Sr2TiLaO6 (Fm-3m)

This crystal was built from Sr2HfFeO6 (Fm-3m; itself made from Sr2ZrFeO6 by substitution) by replacing Fe by La, then replacing Hf by Ti.

We optimised the atoms and lattice with plane-wave r2SCAN in VASP, keeping the symmetry. For comparison we relaxed it with LDA (VASP) and the machine-learned potential MACE-MPA-0.

Computing times, on virtual CPUs of a shared server
Method | k-points | One run
r2SCAN (VASP) | 7×7×7 | not given
r2SCAN (GPAW) | 7×7×7 | 15 min on 8 CPUs
LDA (VASP) | 7×7×7 | not given
r2SCAN+rVV10 (VASP) | 7×7×7 | not given
MACE-MPA-0 | n/a | under 1 s on 1 CPU
One run is the wall time to compute the 10-atom cell from scratch, at fixed geometry with those k-points, plus any analysis of its bands, orbitals and charges, which differs between methods.

A machine-learned potential finds that this structure, once disturbed, distorts and gains at least 98 meV per atom. The density of states is a broadened average over interpolated bands, and can be 20% or more from the value at the Fermi level itself.

The crystal is cubic (Fm-3m). Its primitive cell in fractional coordinates:
a, b, c = 5.998, 5.998, 5.998 Å; α, β, γ = 60°, 60°, 60°
O 0.7291 0.2709 0.2709
O 0.2709 0.7291 0.7291
O 0.2709 0.7291 0.2709
O 0.7291 0.2709 0.7291
O 0.2709 0.2709 0.7291
O 0.7291 0.7291 0.2709
La 0 0 0
Sr 0.25 0.25 0.25
Sr 0.75 0.75 0.75
Ti 0.5 0.5 0.5

Formation energy (eV/atom): r2SCAN gives −3.045, LDA gives −3.132, MACE-MPA-0 gives −2.928
Volume per atom (Å³): r2SCAN gives 15.26, LDA gives 14.48, MACE-MPA-0 gives 15.57
Density of states at E_F (states/eV per atom): r2SCAN gives 0.76, LDA gives 0.70

It has no band gap in r2SCAN, and the states at the Fermi level are mainly O p.

At 0 K, MACE-MPA-0 finds it unstable against strain.